Relaxed structures: MgCdSnSiO6

One point defect at a time was put into MgCdSnSiO6: Mg vacancy; Cd-on-Sn antisite. The perfect cell has 70 atoms. Its lattice was held, and the atoms relaxed.

MgCdSnSiO6 (R3), relaxed in r2SCAN:
{"group": "R3", "cell": {"a": 5.119, "c": 14.014}, "sites": [["Cd", "3a", 0, 0, 0.3751], ["Mg", "3a", 0, 0, 0.6424], ["O", "9b", 0.0197, 0.2968, 0.2373], ["O", "9b", 0.0818, 0.7374, 0.7543], ["Si", "3a", 0, 0, 0.1555], ["Sn", "3a", 0, 0, 0.8522]]}

A neutral Mg vacancy in MgCdSnSiO6 (R3), 70-atom cell, spin-polarized, relaxed in r2SCAN:
{"group": "R3", "cell": {"a": 13.542, "c": 14.014}, "sites": [["Cd", "3a", 0, 0, 0.6212], ["Cd", "9b", 0.0423, 0.2251, 0.3007], ["Cd", "9b", 0.1437, 0.7144, 0.6242], ["Mg", "9b", 0.0478, 0.237, 0.0246], ["Mg", "9b", 0.1435, 0.7159, 0.3564], ["O", "9b", 0.0126, 0.6488, 0.9095], ["O", "9b", 0.0155, 0.8839, 0.2403], ["O", "9b", 0.017, 0.3495, 0.0962], ["O", "9b", 0.0299, 0.5726, 0.4277], ["O", "9b", 0.0454, 0.5506, 0.0974], ["O", "9b", 0.0618, 0.1278, 0.9107], ["O", "9b", 0.0627, 0.5902, 0.7583], ["O", "9b", 0.064, 0.8864, 0.581], ["O", "9b", 0.1091, 0.3672, 0.5798], ["O", "9b", 0.1242, 0.0478, 0.7613], ["O", "9b", 0.1479, 0.0275, 0.4368], ["O", "9b", 0.1573, 0.4072, 0.2489], ["O", "9b", 0.1581, 0.3627, 0.9103], ["O", "9b", 0.1607, 0.0666, 0.0943], ["Si", "3a", 0, 0, 0.8424], ["Si", "9b", 0.0452, 0.2394, 0.5145], ["Si", "9b", 0.1405, 0.7138, 0.8405], ["Sn", "3a", 0, 0, 0.1566], ["Sn", "9b", 0.0481, 0.2378, 0.8136], ["Sn", "9b", 0.1434, 0.7124, 0.1471]]}

A neutral Mg vacancy in MgCdSnSiO6 (R3), 70-atom cell, spin-polarized, relaxed in PBEsol:
{"group": "R3", "cell": {"a": 13.559, "c": 14.019}, "sites": [["Cd", "3a", 0, 0, 0.3788], ["Cd", "9b", 0.0479, 0.8102, 0.0426], ["Cd", "9b", 0.15, 0.441, 0.3662], ["Mg", "9b", 0.0496, 0.8104, 0.3105], ["Mg", "9b", 0.1443, 0.4299, 0.6421], ["O", "9b", 0.0011, 0.3171, 0.5703], ["O", "9b", 0.0269, 0.1474, 0.5642], ["O", "9b", 0.0298, 0.4915, 0.4227], ["O", "9b", 0.0299, 0.6844, 0.4236], ["O", "9b", 0.0342, 0.4429, 0.753], ["O", "9b", 0.0477, 0.1238, 0.2387], ["O", "9b", 0.0672, 0.1609, 0.906], ["O", "9b", 0.0734, 0.4904, 0.0839], ["O", "9b", 0.1237, 0.7606, 0.906], ["O", "9b", 0.128, 0.0626, 0.0887], ["O", "9b", 0.1323, 0.1159, 0.7593], ["O", "9b", 0.1389, 0.7428, 0.5754], ["O", "9b", 0.162, 0.7834, 0.2357], ["O", "9b", 0.1768, 0.113, 0.4184], ["Si", "3a", 0, 0, 0.1577], ["Si", "9b", 0.0468, 0.807, 0.8265], ["Si", "9b", 0.1391, 0.4276, 0.1525], ["Sn", "3a", 0, 0, 0.843], ["Sn", "9b", 0.0458, 0.8108, 0.5199], ["Sn", "9b", 0.1437, 0.4288, 0.8533]]}

A neutral Cd-on-Sn antisite in MgCdSnSiO6 (R3), 70-atom cell, spin-polarized, relaxed in r2SCAN:
{"group": "R3", "cell": {"a": 13.542, "c": 14.014}, "sites": [["Cd", "3a", 0, 0, 0.1423], ["Cd", "3a", 0, 0, 0.6254], ["Cd", "9b", 0.0461, 0.237, 0.2894], ["Cd", "9b", 0.1433, 0.7141, 0.626], ["Mg", "3a", 0, 0, 0.3537], ["Mg", "9b", 0.0479, 0.2382, 0.0254], ["Mg", "9b", 0.1444, 0.7159, 0.3567], ["O", "9b", 0.0005, 0.3147, 0.429], ["O", "9b", 0.0114, 0.8837, 0.2481], ["O", "9b", 0.0138, 0.6484, 0.9124], ["O", "9b", 0.0338, 0.5758, 0.4312], ["O", "9b", 0.0479, 0.5528, 0.0947], ["O", "9b", 0.0606, 0.1273, 0.9138], ["O", "9b", 0.062, 0.8865, 0.578], ["O", "9b", 0.0661, 0.5902, 0.7632], ["O", "9b", 0.11, 0.3651, 0.5785], ["O", "9b", 0.1242, 0.0481, 0.7632], ["O", "9b", 0.1423, 0.0285, 0.428], ["O", "9b", 0.1562, 0.3586, 0.9144], ["O", "9b", 0.1614, 0.4142, 0.2448], ["O", "9b", 0.1753, 0.0732, 0.0976], ["Si", "3a", 0, 0, 0.8459], ["Si", "9b", 0.0478, 0.2379, 0.5101], ["Si", "9b", 0.1418, 0.7162, 0.8444], ["Sn", "9b", 0.0466, 0.2373, 0.8153], ["Sn", "9b", 0.1433, 0.7142, 0.1468]]}

A neutral Cd-on-Sn antisite in MgCdSnSiO6 (R3), 70-atom cell, spin-polarized, relaxed in PBEsol:
{"group": "R3", "cell": {"a": 13.559, "c": 14.019}, "sites": [["Cd", "3a", 0, 0, 0.3752], ["Cd", "3a", 0, 0, 0.8573], ["Cd", "9b", 0.0476, 0.8101, 0.0406], ["Cd", "9b", 0.1425, 0.4297, 0.3776], ["Mg", "3a", 0, 0, 0.647], ["Mg", "9b", 0.0493, 0.8111, 0.3102], ["Mg", "9b", 0.1431, 0.4287, 0.6413], ["O", "9b", 0.0194, 0.3522, 0.2379], ["O", "9b", 0.026, 0.4896, 0.4186], ["O", "9b", 0.0281, 0.1422, 0.5721], ["O", "9b", 0.0312, 0.6844, 0.4204], ["O", "9b", 0.0321, 0.4438, 0.7543], ["O", "9b", 0.0479, 0.1238, 0.237], ["O", "9b", 0.0733, 0.1745, 0.9029], ["O", "9b", 0.0803, 0.4944, 0.0881], ["O", "9b", 0.1242, 0.7577, 0.9023], ["O", "9b", 0.1277, 0.0615, 0.0859], ["O", "9b", 0.1283, 0.1158, 0.7516], ["O", "9b", 0.1424, 0.7429, 0.5702], ["O", "9b", 0.1621, 0.7809, 0.2386], ["O", "9b", 0.1751, 0.1132, 0.4214], ["Si", "3a", 0, 0, 0.1546], ["Si", "9b", 0.0491, 0.8086, 0.8222], ["Si", "9b", 0.1433, 0.4288, 0.1569], ["Sn", "9b", 0.0474, 0.8101, 0.5201], ["Sn", "9b", 0.1427, 0.4292, 0.8515]]}
